Relaxed structures: HfN

Hydrostatic pressure was applied to HfN. The atoms and the lattice relaxed at each pressure.

HfN (Fm-3m), at 2 GPa, relaxed in PBEsol (Quantum ESPRESSO):
{"group": "Fm-3m", "cell": {"a": 4.487}, "sites": [["Hf", "4a", 0, 0, 0], ["N", "4b", 0, 0, 0.5]]}

HfN (Fm-3m), at 4 GPa, relaxed in PBEsol (Quantum ESPRESSO):
{"group": "Fm-3m", "cell": {"a": 4.477}, "sites": [["Hf", "4a", 0, 0, 0], ["N", "4b", 0, 0, 0.5]]}

HfN (Fm-3m), at 8 GPa, relaxed in PBEsol (Quantum ESPRESSO):
{"group": "Fm-3m", "cell": {"a": 4.458}, "sites": [["Hf", "4a", 0, 0, 0], ["N", "4b", 0, 0, 0.5]]}
